Relaxed structures: GeTe

In GeTe, one Te atom in 16 was replaced by Sb or Bi. All runs used one cell of 32 atoms, in which the atoms and the lattice relaxed.

Sb substituting for Te in GeTe (R3m), 1 in 16, relaxed in PBEsol (GPAW):
{"group": "R3m", "cell": {"a": 16.568, "c": 10.452}, "sites": [["Ge", "3a", 0, 0, 0.0024], ["Ge", "9b", 0.0823, 0.1646, 0.6645], ["Ge", "9b", 0.1615, 0.0807, 0.3382], ["Ge", "9b", 0.1669, 0.3338, 0.3353], ["Ge", "18c", 0.0839, 0.4162, 0.667], ["Sb", "3a", 0, 0, 0.4845], ["Te", "9b", 0.0004, 0.5002, 0.4771], ["Te", "9b", 0.0832, 0.1663, 0.1449], ["Te", "9b", 0.1665, 0.0833, 0.8111], ["Te", "18c", 0.0832, 0.4164, 0.1437]]}

Bi substituting for Te in GeTe (R3m), 1 in 16, relaxed in PBEsol (GPAW):
{"group": "R3m", "cell": {"a": 16.609, "c": 10.484}, "sites": [["Bi", "3a", 0, 0, 0.4838], ["Ge", "3a", 0, 0, 0.0031], ["Ge", "9b", 0.0829, 0.1658, 0.6683], ["Ge", "9b", 0.1663, 0.0831, 0.3354], ["Ge", "9b", 0.1668, 0.3336, 0.3357], ["Ge", "18c", 0.0839, 0.4166, 0.6675], ["Te", "9b", 0.0834, 0.1668, 0.1439], ["Te", "9b", 0.1666, 0.0833, 0.8112], ["Te", "9b", 0.167, 0.3339, 0.8111], ["Te", "18c", 0.083, 0.416, 0.1426]]}
